CrNiSTe (P3m1)

This crystal was derived from CrMnSTe (P3m1; itself made from MnTe by substitution) by replacing Mn by Ni.

Method
PBEsol: plane-wave DFT (VASP), gave the structure
SevenNet-l3i5: machine-learned potential, relaxed for itself

Computing times, on virtual CPUs of a shared server
Method | k-points | One run
PBEsol (VASP) | 12×12×6 | 3.2 min on 1 CPU
SevenNet-l3i5 | n/a | under 1 s on 1 CPU
One run is the wall time to compute the 4-atom cell from scratch, at fixed geometry with those k-points, plus any analysis of its bands, orbitals and charges, which differs between methods.

A machine-learned potential finds that this structure, once disturbed, distorts and gains at least 53 meV per atom. The density of states is a broadened average over interpolated bands, and can be 20% or more from the value at the Fermi level itself. The formation energy's elemental references include the S8 molecule. The Fermi velocity is from interpolated bands, which at times puts it 10 to 20% too low. Bulk CrNiSTe was computed with one antiparallel order, which can lower its symmetry. At its relaxed geometry under PBEsol, the parallel order ends within 15 meV per magnetic atom, so the true order is left open. A review of the runs doubts the spin moment per atom, density of states, mean Fermi velocity and formation energy from PBE (CP2K), as the run may have ended in a false, metastable or unconverged electronic or spin state.

Properties
Formation energy (eV/atom): PBEsol gives −0.217, SevenNet-l3i5 gives −0.213
Spin moment per atom (μB): PBEsol gives 0.56
Volume per atom (Å³): PBEsol gives 16.02, SevenNet-l3i5 gives 17.60
Density of states at E_F (states/eV per atom): PBEsol gives 0.58
Mean Fermi velocity (10⁵ m/s): PBEsol gives 3.1

It has no band gap in PBEsol, and the states at the Fermi level are mainly Ni d and Cr d. Local-orbital PBE in the program CP2K disagrees on the density of states at E_F, giving 1.67 states/eV per atom.

Stability
At 0 K, SevenNet-l3i5 finds it unstable, with imaginary vibration at the zone centre (down to 48i cm⁻¹).

Structure
data_CrNiSTe
_symmetry_space_group_name_H-M 'P3m1'
_symmetry_Int_Tables_number 156
_cell_length_a 3.571
_cell_length_b 3.571
_cell_length_c 5.804
_cell_angle_alpha 90
_cell_angle_beta 90
_cell_angle_gamma 120
loop_
_atom_site_label
_atom_site_fract_x
_atom_site_fract_y
_atom_site_fract_z
S1 0.3333 0.6667 0.2504
Cr1 0 0 0.4623
Ni1 0 0 0.0277
Te1 0.6667 0.3333 0.7595